Relaxed structures: RbMgSbBr6

In RbMgSbBr6, every Br atom was replaced by Cl or I. Each began in the structure of RbMgSbBr6, and the atoms and the lattice relaxed within its symmetry.

RbMgSbBr6 (P312), relaxed in AM05 (VASP):
{"group": "P312", "cell": {"a": 7.127, "c": 7.782}, "sites": [["Br", "6l", 0.0135, 0.3781, 0.2976], ["Mg", "1d", "1/3", "2/3", 0.5], ["Rb", "1a", 0, 0, 0], ["Sb", "1f", "2/3", "1/3", 0.5]]}

RbMgSbBr6 (P312), relaxed in r2SCAN+D3(BJ)-ATM (our DFT code):
{"group": "P312", "cell": {"a": 7.093, "c": 7.443}, "sites": [["Br", "6l", 0.0147, 0.3773, 0.2876], ["Mg", "1d", "1/3", "2/3", 0.5], ["Rb", "1a", 0, 0, 0], ["Sb", "1f", "2/3", "1/3", 0.5]]}

RbMgSbBr6 (P312), relaxed in r2SCAN-L (VASP):
{"group": "P312", "cell": {"a": 7.086, "c": 7.504}, "sites": [["Br", "6l", 0.016, 0.3771, 0.2899], ["Mg", "1d", "1/3", "2/3", 0.5], ["Rb", "1a", 0, 0, 0], ["Sb", "1f", "2/3", "1/3", 0.5]]}

RbMgSbCl6 (P312), relaxed in r2SCAN-L (VASP):
{"group": "P312", "cell": {"a": 6.702, "c": 7.113}, "sites": [["Cl", "6l", 0.0188, 0.3799, 0.2938], ["Mg", "1d", "1/3", "2/3", 0.5], ["Rb", "1a", 0, 0, 0], ["Sb", "1f", "2/3", "1/3", 0.5]]}

RbMgSbCl6 (P312), relaxed in HSE06 (VASP):
{"group": "P312", "cell": {"a": 6.753, "c": 7.316}, "sites": [["Cl", "6l", 0.0158, 0.3801, 0.2998], ["Mg", "1d", "1/3", "2/3", 0.5], ["Rb", "1a", 0, 0, 0], ["Sb", "1f", "2/3", "1/3", 0.5]]}

RbMgSbI6 (P312), relaxed in PBEsol (our DFT code):
{"group": "P312", "cell": {"a": 7.579, "c": 8.116}, "sites": [["I", "6l", 0.0112, 0.3718, 0.289], ["Mg", "1d", "1/3", "2/3", 0.5], ["Rb", "1a", 0, 0, 0], ["Sb", "1f", "2/3", "1/3", 0.5]]}

RbMgSbI6 (P312), relaxed in AM05 (VASP):
{"group": "P312", "cell": {"a": 7.668, "c": 8.361}, "sites": [["I", "6l", 0.0103, 0.3739, 0.2954], ["Mg", "1d", "1/3", "2/3", 0.5], ["Rb", "1a", 0, 0, 0], ["Sb", "1f", "2/3", "1/3", 0.5]]}

RbMgSbI6 (P312), relaxed in r2SCAN+D3(BJ)-ATM (our DFT code):
{"group": "P312", "cell": {"a": 7.668, "c": 7.875}, "sites": [["I", "6l", 0.0108, 0.375, 0.281], ["Mg", "1d", "1/3", "2/3", 0.5], ["Rb", "1a", 0, 0, 0], ["Sb", "1f", "2/3", "1/3", 0.5]]}

RbMgSbI6 (P312), relaxed in r2SCAN-L (VASP):
{"group": "P312", "cell": {"a": 7.669, "c": 8.004}, "sites": [["I", "6l", 0.0119, 0.3743, 0.2852], ["Mg", "1d", "1/3", "2/3", 0.5], ["Rb", "1a", 0, 0, 0], ["Sb", "1f", "2/3", "1/3", 0.5]]}

RbMgSbI6 (P312), relaxed in HSE06 (VASP):
{"group": "P312", "cell": {"a": 7.671, "c": 8.293}, "sites": [["I", "6l", 0.0097, 0.3727, 0.2941], ["Mg", "1d", "1/3", "2/3", 0.5], ["Rb", "1a", 0, 0, 0], ["Sb", "1f", "2/3", "1/3", 0.5]]}

RbMgSbCl6 (P312), held on the lattice of RbMgSbBr6, relaxed in r2SCAN (our DFT code):
{"group": "P312", "cell": {"a": 7.11, "c": 7.645}, "sites": [["Cl", "6l", 0.0136, 0.3867, 0.3117], ["Mg", "1d", "1/3", "2/3", 0.5], ["Rb", "1a", 0, 0, 0], ["Sb", "1f", "2/3", "1/3", 0.5]]}

RbMgSbCl6 (P312), held on the lattice of RbMgSbBr6, relaxed in PBEsol (our DFT code):
{"group": "P312", "cell": {"a": 7.052, "c": 7.601}, "sites": [["Cl", "6l", 0.0135, 0.3874, 0.3108], ["Mg", "1d", "1/3", "2/3", 0.5], ["Rb", "1a", 0, 0, 0], ["Sb", "1f", "2/3", "1/3", 0.5]]}

RbMgSbCl6 (P312), held on the lattice of RbMgSbBr6, relaxed in AM05 (VASP):
{"group": "P312", "cell": {"a": 7.127, "c": 7.782}, "sites": [["Cl", "6l", 0.0121, 0.3911, 0.3146], ["Mg", "1d", "1/3", "2/3", 0.5], ["Rb", "1a", 0, 0, 0], ["Sb", "1f", "2/3", "1/3", 0.5]]}

RbMgSbCl6 (P312), held on the lattice of RbMgSbBr6, relaxed in HSE06 (VASP):
{"group": "P312", "cell": {"a": 7.118, "c": 7.737}, "sites": [["Cl", "6l", 0.0121, 0.3892, 0.3143], ["Mg", "1d", "1/3", "2/3", 0.5], ["Rb", "1a", 0, 0, 0], ["Sb", "1f", "2/3", "1/3", 0.5]]}
